Computed properties of KAgB2H8 (P3m1)

KAgB2H8 was modelled from LiAgB2H8 (P3m1; itself made from LiBH4 by substitution) by replacing Li by K.

Method
We optimised the atoms and lattice with plane-wave PBEsol in Quantum ESPRESSO, keeping the symmetry. We then ran the hybrid PBE0@PBE (GPAW) on the result. For comparison we relaxed it with the machine-learned potential PET-MAD-S 1.6.

Computing times, on virtual CPUs of a shared server
Method | k-points | One run
PBEsol (Quantum ESPRESSO) | 7×7×3 | not given
rSCAN (GPAW) | 7×7×3 | 6.9 min on 2 CPUs
PBE0@PBE (GPAW) | 4×4×2 | 2.6 min on 2 CPUs
PET-MAD-S 1.6 | n/a | under 1 s on 1 CPU
One run is the wall time to compute the 12-atom cell from scratch, at fixed geometry with those k-points, plus any analysis of its bands, orbitals and charges, which differs between methods.

A machine-learned potential finds that this structure, once disturbed, distorts and gains at least 51 meV per atom.

Structure
data_KAgB2H8
_symmetry_space_group_name_H-M 'P3m1'
_symmetry_Int_Tables_number 156
_cell_length_a 4.43
_cell_length_b 4.43
_cell_length_c 9.046
_cell_angle_alpha 90
_cell_angle_beta 90
_cell_angle_gamma 120
loop_
_atom_site_label
_atom_site_fract_x
_atom_site_fract_y
_atom_site_fract_z
H1 0.3333 0.6667 0.4309
H2 0.6667 0.3333 0.8548
H3 0.1796 0.3593 0.6146
H4 0.3605 0.1802 0.0321
K1 0.3333 0.6667 0.1602
B1 0.3333 0.6667 0.5655
B2 0.6667 0.3333 0.9926
Ag1 0.6667 0.3333 0.6458

Ag has 7 H at 1.89 to 2.23 Å.

Stability
At 0 K, PET-MAD-S 1.6 finds it unstable, with imaginary vibration at the zone centre (down to 556i cm⁻¹).

Properties
Property | Method and value
Band gap (eV) | PBEsol gives 3.19, PBE0@PBE gives 5.35
Formation energy (eV/atom) | PBEsol gives −0.110, PET-MAD-S 1.6 gives −0.068
Volume per atom (Å³) | PBEsol gives 12.81, PET-MAD-S 1.6 gives 13.29
Harmonic-mean electron mass (m_e) | PBEsol gives 0.745
Harmonic-mean hole mass (m_e) | PBEsol gives 0.81

In PBEsol the gap is direct.